Relaxed structures: La6As2SbBi3

In La6As2SbBi3, a fraction x of the Bi atoms was replaced by P. Every composition used one cell of 12 atoms with 3 of these sites, and the atoms and the lattice relaxed.

La6As2SbBi2P (C2/m), relaxed in HSE06:
{"group": "C2/m", "cell": {"a": 19.639, "b": 4.472, "c": 9.046, "beta": 102.97}, "sites": [["As", "4i", 0.168, 0.5, 0.8378], ["Bi", "4i", 0.1647, 0.5, 0.3324], ["La", "4i", 0.0052, 0.5, 0.7692], ["La", "4i", 0.1644, 0, 0.0699], ["La", "4i", 0.1661, 0, 0.5985], ["P", "2a", 0, 0, 0], ["Sb", "2c", 0, 0, 0.5]]}

La6As2SbBiP2 (C2/m), relaxed in HSE06:
{"group": "C2/m", "cell": {"a": 19.294, "b": 4.447, "c": 8.897, "beta": 103.3}, "sites": [["As", "4i", 0.1661, 0.5, 0.8325], ["Bi", "2a", 0, 0, 0], ["La", "4i", 0.0025, 0.5, 0.2544], ["La", "4i", 0.1729, 0, 0.5826], ["La", "4i", 0.1732, 0, 0.0906], ["P", "4i", 0.1682, 0.5, 0.3349], ["Sb", "2c", 0, 0, 0.5]]}

La6As2SbP3 (C2/m), relaxed in HSE06:
{"group": "C2/m", "cell": {"a": 19.032, "b": 4.358, "c": 8.746, "beta": 103.39}, "sites": [["As", "4i", 0.1672, 0.5, 0.8345], ["La", "4i", 0.0011, 0.5, 0.236], ["La", "4i", 0.1664, 0, 0.0862], ["La", "4i", 0.1721, 0, 0.5832], ["P", "2a", 0, 0, 0], ["P", "4i", 0.1665, 0.5, 0.332], ["Sb", "2c", 0, 0, 0.5]]}
